Relaxed structures: WO3

A uniaxial stress strained WO3 along [0001]. Positive strain is tensile. The atoms and the rest of the lattice relaxed, so that the only stress is the imposed one.

WO3 (P6/mmm), -1.6% uniaxial strain along [0001], relaxed in PBEsol (VASP):
{"group": "P6/mmm", "cell": {"a": 7.416, "c": 3.747}, "sites": [["O", "3g", 0, 0.5, 0.5], ["O", "6l", 0.2146, 0.4291, 0], ["W", "3f", 0, 0.5, 0]]}

WO3 (P6/mmm), -0.8% uniaxial strain along [0001], relaxed in PBEsol (VASP):
{"group": "P6/mmm", "cell": {"a": 7.412, "c": 3.778}, "sites": [["O", "3g", 0, 0.5, 0.5], ["O", "6l", 0.2146, 0.4291, 0], ["W", "3f", 0, 0.5, 0]]}

WO3 (P6/mmm), +0.8% uniaxial strain along [0001], relaxed in PBEsol (VASP):
{"group": "P6/mmm", "cell": {"a": 7.404, "c": 3.839}, "sites": [["O", "3g", 0, 0.5, 0.5], ["O", "6l", 0.2145, 0.4291, 0], ["W", "3f", 0, 0.5, 0]]}

WO3 (P6/mmm), +1.6% uniaxial strain along [0001], relaxed in PBEsol (VASP):
{"group": "P6/mmm", "cell": {"a": 7.4, "c": 3.869}, "sites": [["O", "3g", 0, 0.5, 0.5], ["O", "6l", 0.2145, 0.4291, 0], ["W", "3f", 0, 0.5, 0]]}

WO3 (P6/mmm), +1.6% uniaxial strain along [0001], other dimensions held, relaxed in PBEsol (VASP):
{"group": "P6/mmm", "cell": {"a": 7.407, "c": 3.869}, "sites": [["O", "3g", 0, 0.5, 0.5], ["O", "6l", 0.2147, 0.4294, 0], ["W", "3f", 0, 0.5, 0]]}
